Relaxed structures: PdAu

One point defect at a time was put into PdAu: Au vacancy; O interstitial. The perfect cell has 32 atoms. Its lattice was held, and the atoms relaxed.

A neutral Au vacancy in PdAu (R-3m), 32-atom cell, relaxed in PBE (Quantum ESPRESSO):
{"group": "R-3m", "cell": {"a": 11.498, "c": 13.921}, "sites": [["Au", "9e", 0, 0.5, 0], ["Au", "18f", 0, 0.2436, 0], ["Au", "18h", 0.0841, 0.1682, 0.6664], ["Pd", "3b", 0, 0, 0.5], ["Pd", "9d", 0, 0.5, 0.5], ["Pd", "18g", 0, 0.2516, 0.5], ["Pd", "18h", 0.0819, 0.1638, 0.1658]]}

A neutral O interstitial in PdAu (R-3m), 32-atom cell, relaxed in PBE (Quantum ESPRESSO):
{"group": "R3m", "cell": {"a": 11.498, "c": 13.921}, "sites": [["Au", "3a", 0, 0, 0.4863], ["Au", "9b", 0.0834, 0.1668, 0.171], ["Au", "9b", 0.1674, 0.0837, 0.8374], ["Au", "9b", 0.1683, 0.3367, 0.8399], ["Au", "18c", 0.0001, 0.2508, 0.5024], ["O", "3a", 0, 0, 0.6439], ["Pd", "3a", 0, 0, 0.0037], ["Pd", "9b", 0.097, 0.194, 0.6727], ["Pd", "9b", 0.1672, 0.3345, 0.3366], ["Pd", "9b", 0.1691, 0.0845, 0.3341], ["Pd", "18c", 0.0034, 0.2478, 0.0044]]}
